Relaxed structures: LaRhP

In LaRhP, one P atom in 8 was replaced by As or Se. All runs used one cell of 24 atoms, in which the atoms and the lattice relaxed.

LaRhP (P63/mmc), relaxed in r2SCAN (VASP):
{"group": "P6_3/mmc", "cell": {"a": 4.12, "c": 8.414}, "sites": [["La", "2a", 0, 0, 0], ["P", "2c", "1/3", "2/3", 0.25], ["Rh", "2d", "1/3", "2/3", 0.75]]}

LaRhP (P63/mmc), relaxed in r2SCAN-L (VASP):
{"group": "P6_3/mmc", "cell": {"a": 4.146, "c": 8.338}, "sites": [["La", "2a", 0, 0, 0], ["P", "2d", "1/3", "2/3", 0.75], ["Rh", "2c", "1/3", "2/3", 0.25]]}

As substituting for P in LaRhP (P63/mmc), 1 in 8, relaxed in r2SCAN (VASP):
{"group": "P-6m2", "cell": {"a": 8.277, "c": 8.413}, "sites": [["As", "1b", 0, 0, 0.5], ["La", "2h", "1/3", "2/3", 0.2475], ["La", "6n", 0.3333, 0.1667, 0.2466], ["P", "1e", "2/3", "1/3", 0], ["P", "3j", 0.1664, 0.3327, 0], ["P", "3k", 0.5033, 0.0066, 0.5], ["Rh", "1a", 0, 0, 0], ["Rh", "1f", "2/3", "1/3", 0.5], ["Rh", "3j", 0.5003, 0.0007, 0], ["Rh", "3k", 0.1756, 0.3512, 0.5]]}

As substituting for P in LaRhP (P63/mmc), 1 in 8, relaxed in PBEsol (VASP):
{"group": "P-6m2", "cell": {"a": 8.215, "c": 8.266}, "sites": [["As", "1b", 0, 0, 0.5], ["La", "2h", "1/3", "2/3", 0.248], ["La", "6n", 0.3334, 0.1667, 0.247], ["P", "1e", "2/3", "1/3", 0], ["P", "3j", 0.1664, 0.3329, 0], ["P", "3k", 0.5029, 0.0058, 0.5], ["Rh", "1a", 0, 0, 0], ["Rh", "1f", "2/3", "1/3", 0.5], ["Rh", "3j", 0.5004, 0.0009, 0], ["Rh", "3k", 0.1749, 0.3498, 0.5]]}

Se substituting for P in LaRhP (P63/mmc), 1 in 8, relaxed in r2SCAN (VASP):
{"group": "P-6m2", "cell": {"a": 8.304, "c": 8.339}, "sites": [["La", "2h", "1/3", "2/3", 0.2501], ["La", "6n", 0.3354, 0.1677, 0.2458], ["P", "1e", "2/3", "1/3", 0], ["P", "3j", 0.1663, 0.3326, 0], ["P", "3k", 0.5017, 0.0034, 0.5], ["Rh", "1a", 0, 0, 0], ["Rh", "1f", "2/3", "1/3", 0.5], ["Rh", "3j", 0.5002, 0.0005, 0], ["Rh", "3k", 0.1749, 0.3498, 0.5], ["Se", "1b", 0, 0, 0.5]]}

Se substituting for P in LaRhP (P63/mmc), 1 in 8, relaxed in PBEsol (VASP):
{"group": "P-6m2", "cell": {"a": 8.239, "c": 8.197}, "sites": [["La", "2h", "1/3", "2/3", 0.2499], ["La", "6n", 0.3351, 0.1676, 0.2465], ["P", "1e", "2/3", "1/3", 0], ["P", "3j", 0.1664, 0.3328, 0], ["P", "3k", 0.5017, 0.0034, 0.5], ["Rh", "1a", 0, 0, 0], ["Rh", "1f", "2/3", "1/3", 0.5], ["Rh", "3j", 0.5003, 0.0006, 0], ["Rh", "3k", 0.1743, 0.3486, 0.5], ["Se", "1b", 0, 0, 0.5]]}
